Relaxed structures: La2Pt3HfGe4

In La2Pt3HfGe4, one Ge atom in 12 (site 1 of 3) was replaced by Si, As or Sb. All runs used one cell of 30 atoms, in which the atoms and the lattice relaxed.

La2Pt3HfGe4 (C222), relaxed in r2SCAN:
{"group": "C222", "cell": {"a": 6.106, "b": 6.108, "c": 10.853}, "sites": [["Ge", "2c", 0, 0.5, 0.5], ["Ge", "2d", 0, 0, 0.5], ["Ge", "4k", 0.25, 0.25, 0.1481], ["Hf", "2a", 0, 0, 0], ["La", "4k", 0.25, 0.25, 0.7348], ["Pt", "2b", 0, 0.5, 0], ["Pt", "4k", 0.25, 0.25, 0.3818]]}

La2Pt3HfGe4 (C222), relaxed in PBEsol:
{"group": "C222", "cell": {"a": 6.058, "b": 6.059, "c": 10.781}, "sites": [["Ge", "2c", 0, 0.5, 0.5], ["Ge", "2d", 0, 0, 0.5], ["Ge", "4k", 0.25, 0.25, 0.1482], ["Hf", "2a", 0, 0, 0], ["La", "4k", 0.25, 0.25, 0.7356], ["Pt", "2b", 0, 0.5, 0], ["Pt", "4k", 0.25, 0.25, 0.3801]]}

Si substituting for Ge (site 1 of 3) in La2Pt3HfGe4 (C222), 1 in 12, relaxed in r2SCAN:
{"group": "C222", "cell": {"a": 6.097, "b": 18.307, "c": 10.828}, "sites": [["Ge", "2d", 0, 0, 0.5], ["Ge", "4h", 0, 0.1654, 0.5], ["Ge", "4h", 0, 0.3335, 0.5], ["Ge", "4k", 0.25, 0.25, 0.8516], ["Ge", "8l", 0.2495, 0.4168, 0.1491], ["Hf", "2a", 0, 0, 0], ["Hf", "4g", 0, 0.3335, 0], ["La", "4k", 0.25, 0.25, 0.2661], ["La", "8l", 0.2497, 0.0833, 0.7347], ["Pt", "2b", 0, 0.5, 0], ["Pt", "4g", 0, 0.1665, 0], ["Pt", "4k", 0.25, 0.25, 0.6168], ["Pt", "8l", 0.2432, 0.4191, 0.385], ["Si", "2c", 0, 0.5, 0.5]]}

Si substituting for Ge (site 1 of 3) in La2Pt3HfGe4 (C222), 1 in 12, relaxed in PBEsol:
{"group": "C222", "cell": {"a": 6.053, "b": 18.17, "c": 10.742}, "sites": [["Ge", "2d", 0, 0, 0.5], ["Ge", "4h", 0, 0.1655, 0.5], ["Ge", "4h", 0, 0.3333, 0.5], ["Ge", "4k", 0.25, 0.25, 0.8516], ["Ge", "8l", 0.2496, 0.4168, 0.1494], ["Hf", "2a", 0, 0, 0], ["Hf", "4g", 0, 0.3336, 0], ["La", "4k", 0.25, 0.25, 0.2652], ["La", "8l", 0.2495, 0.0833, 0.7352], ["Pt", "2b", 0, 0.5, 0], ["Pt", "4g", 0, 0.1665, 0], ["Pt", "4k", 0.25, 0.25, 0.6186], ["Pt", "8l", 0.2431, 0.419, 0.3834], ["Si", "2c", 0, 0.5, 0.5]]}

As substituting for Ge (site 1 of 3) in La2Pt3HfGe4 (C222), 1 in 12, relaxed in r2SCAN:
{"group": "C222", "cell": {"a": 6.125, "b": 18.383, "c": 10.803}, "sites": [["As", "2c", 0, 0.5, 0.5], ["Ge", "2d", 0, 0, 0.5], ["Ge", "4h", 0, 0.1674, 0.5], ["Ge", "4h", 0, 0.3314, 0.5], ["Ge", "4k", 0.25, 0.25, 0.8537], ["Ge", "8l", 0.2499, 0.0831, 0.1482], ["Hf", "2a", 0, 0, 0], ["Hf", "4g", 0, 0.3341, 0], ["La", "4k", 0.25, 0.25, 0.2633], ["La", "8l", 0.2487, 0.0836, 0.7348], ["Pt", "2b", 0, 0.5, 0], ["Pt", "4g", 0, 0.1664, 0], ["Pt", "4k", 0.25, 0.25, 0.6199], ["Pt", "8l", 0.2498, 0.4159, 0.3832]]}

As substituting for Ge (site 1 of 3) in La2Pt3HfGe4 (C222), 1 in 12, relaxed in PBEsol:
{"group": "C222", "cell": {"a": 6.072, "b": 18.225, "c": 10.743}, "sites": [["As", "2c", 0, 0.5, 0.5], ["Ge", "2d", 0, 0, 0.5], ["Ge", "4h", 0, 0.1673, 0.5], ["Ge", "4h", 0, 0.3317, 0.5], ["Ge", "4k", 0.25, 0.25, 0.8535], ["Ge", "8l", 0.2497, 0.0831, 0.1482], ["Hf", "2a", 0, 0, 0], ["Hf", "4g", 0, 0.334, 0], ["La", "4k", 0.25, 0.25, 0.2627], ["La", "8l", 0.2489, 0.0836, 0.7359], ["Pt", "2b", 0, 0.5, 0], ["Pt", "4g", 0, 0.1664, 0], ["Pt", "4k", 0.25, 0.25, 0.6215], ["Pt", "8l", 0.2497, 0.416, 0.381]]}

Sb substituting for Ge (site 1 of 3) in La2Pt3HfGe4 (C222), 1 in 12, relaxed in r2SCAN:
{"group": "C222", "cell": {"a": 6.136, "b": 18.421, "c": 10.893}, "sites": [["Ge", "2d", 0, 0, 0.5], ["Ge", "4h", 0, 0.1683, 0.5], ["Ge", "4h", 0, 0.3315, 0.5], ["Ge", "4k", 0.25, 0.25, 0.8528], ["Ge", "8l", 0.2492, 0.4166, 0.1452], ["Hf", "2a", 0, 0, 0], ["Hf", "4g", 0, 0.3325, 0], ["La", "4k", 0.25, 0.25, 0.2628], ["La", "8l", 0.2462, 0.0849, 0.74], ["Pt", "2b", 0, 0.5, 0], ["Pt", "4g", 0, 0.167, 0], ["Pt", "4k", 0.25, 0.25, 0.6199], ["Pt", "8l", 0.2413, 0.0869, 0.3773], ["Sb", "2c", 0, 0.5, 0.5]]}

Sb substituting for Ge (site 1 of 3) in La2Pt3HfGe4 (C222), 1 in 12, relaxed in PBEsol:
{"group": "C222", "cell": {"a": 6.087, "b": 18.272, "c": 10.825}, "sites": [["Ge", "2d", 0, 0, 0.5], ["Ge", "4h", 0, 0.1683, 0.5], ["Ge", "4h", 0, 0.3316, 0.5], ["Ge", "4k", 0.25, 0.25, 0.8527], ["Ge", "8l", 0.2492, 0.4166, 0.1452], ["Hf", "2a", 0, 0, 0], ["Hf", "4g", 0, 0.3325, 0], ["La", "4k", 0.25, 0.25, 0.262], ["La", "8l", 0.2467, 0.0847, 0.7406], ["Pt", "2b", 0, 0.5, 0], ["Pt", "4g", 0, 0.167, 0], ["Pt", "4k", 0.25, 0.25, 0.6217], ["Pt", "8l", 0.2413, 0.0868, 0.3755], ["Sb", "2c", 0, 0.5, 0.5]]}
